Relaxed structures: Ca2In2Bi3

The outermost plane of In on both faces of a (001) film of Ca2In2Bi3 was replaced by Ga, Cd or Tl. The film has 7 atoms in its cell. They relaxed, at the in-plane lattice that an earlier step gave it.

A (001) film of Ca2In2Bi3, about 10 Å thick ({0001} on the underlying hexagonal axes), relaxed in PBEsol:
7
Lattice="4.9029 -0.0284 0 -2.2371 4.3628 0 0 0 21.4777" pbc="T T F"
In 2.554 1.416 6.656
Bi -2.167 4.32 7.772
Ca 0.247 2.835 9.35
Bi 2.661 1.35 10.739
Ca -2.064 4.256 12.128
Bi 0.349 2.772 13.706
In 2.768 1.285 14.822

A (001) film of Ca2In2Bi3, about 10 Å thick ({0001} on the underlying hexagonal axes), with Ga for the outermost In, relaxed in PBEsol:
7
Lattice="4.9029 -0.0284 0 -2.2371 4.3628 0 0 0 21.1652" pbc="T T F"
Bi -2.07 4.26 6.752
Ga 2.662 1.35 7.587
Ca 0.252 2.832 9.049
Bi 2.661 1.35 10.583
Ca -2.07 4.26 12.116
Ga 2.66 1.351 13.578
Bi 0.252 2.832 14.413

A (001) film of Ca2In2Bi3, about 10 Å thick ({0001} on the underlying hexagonal axes), with Cd for the outermost In, relaxed in PBEsol:
7
Lattice="4.9029 -0.0284 0 -2.2371 4.3628 0 0 0 21.1652" pbc="T T F"
Bi -2.051 4.249 6.771
Cd 2.672 1.343 7.43
Ca 0.246 2.836 9.029
Bi 2.661 1.35 10.583
Ca -2.064 4.256 12.136
Cd 2.65 1.357 13.735
Bi 0.234 2.843 14.394

A (001) film of Ca2In2Bi3, about 10 Å thick ({0001} on the underlying hexagonal axes), with Tl for the outermost In, relaxed in PBEsol:
7
Lattice="4.9029 -0.0284 0 -2.2371 4.3628 0 0 0 21.1652" pbc="T T F"
Tl 2.49 1.456 6.443
Bi 4.902 -0.028 7.875
Ca 0.221 2.851 9.229
Bi 2.661 1.35 10.583
Ca -2.038 4.24 11.936
Bi 0.421 2.728 13.29
Tl 2.833 1.245 14.722
